Relaxed structures: GeAsSe

A uniaxial stress strained a sheet of GeAsSe in its plane, at right angles to a shortest lattice vector. Positive strain is tensile. The atoms and the rest of the lattice relaxed, so that the only stress is the imposed one.

A sheet of GeAsSe, relaxed in PBE (GPAW):
12
Lattice="0 5.1198 0 -10.3707 0 0 0 0 16.3485" pbc="T T F"
Se -1.648 0.369 6.459
Se -8.723 2.19 6.459
As -4.31 2.957 6.769
As -6.061 4.723 6.769
Ge 0 1.28 7.929
Ge -7.778 3.596 8.174
Ge -2.593 4.084 8.174
Ge -5.185 1.28 8.42
As -0.875 2.957 9.579
As -9.495 4.723 9.579
Se -3.537 0.369 9.889
Se -6.833 2.19 9.889

A sheet of GeAsSe, -1% uniaxial strain in its plane, at right angles to a shortest lattice vector, relaxed in PBE (GPAW):
12
Lattice="0 5.1495 0 -10.2679 0 0 0 0 16.3485" pbc="T T F"
Se -1.633 0.366 6.461
Se -8.635 2.209 6.461
As -4.266 2.972 6.761
As -6.002 4.752 6.761
Ge 0 1.287 7.941
Ge -7.701 3.621 8.174
Ge -2.567 4.103 8.174
Ge -5.134 1.287 8.408
As -0.868 2.972 9.587
As -9.4 4.752 9.587
Se -3.501 0.366 9.887
Se -6.767 2.209 9.887

A sheet of GeAsSe, +1% uniaxial strain in its plane, at right angles to a shortest lattice vector, relaxed in PBE (GPAW):
12
Lattice="0 5.0897 0 -10.4754 0 0 0 0 16.3485" pbc="T T F"
Se -1.663 0.373 6.457
Se -8.812 2.172 6.457
As -4.355 2.942 6.777
As -6.12 4.693 6.777
Ge 0 1.272 7.918
Ge -7.857 3.57 8.174
Ge -2.619 4.065 8.174
Ge -5.238 1.272 8.431
As -0.882 2.942 9.571
As -9.593 4.693 9.571
Se -3.574 0.373 9.891
Se -6.901 2.172 9.891

A sheet of GeAsSe, +2% uniaxial strain in its plane, at right angles to a shortest lattice vector, relaxed in PBE (GPAW):
12
Lattice="0 5.06 0 -10.5791 0 0 0 0 16.3485" pbc="T T F"
Se -1.679 0.377 6.455
Se -8.901 2.153 6.455
As -4.4 2.927 6.785
As -6.179 4.663 6.785
Ge 0 1.265 7.907
Ge -7.934 3.544 8.174
Ge -2.645 4.046 8.174
Ge -5.29 1.265 8.441
As -0.889 2.927 9.563
As -9.69 4.663 9.563
Se -3.611 0.377 9.893
Se -6.968 2.153 9.893

A sheet of GeAsSe, +2% uniaxial strain in its plane, at right angles to a shortest lattice vector, other dimensions held, relaxed in PBE (GPAW):
12
Lattice="0 5.1195 0 -10.5791 0 0 0 0 16.3485" pbc="T T F"
Se -1.679 0.384 6.463
Se -8.9 2.176 6.463
As -4.403 2.968 6.789
As -6.176 4.711 6.789
Ge 0 1.28 7.915
Ge -7.934 3.581 8.174
Ge -2.645 4.099 8.174
Ge -5.29 1.28 8.433
As -0.887 2.968 9.559
As -9.692 4.711 9.559
Se -3.611 0.384 9.886
Se -6.968 2.176 9.886
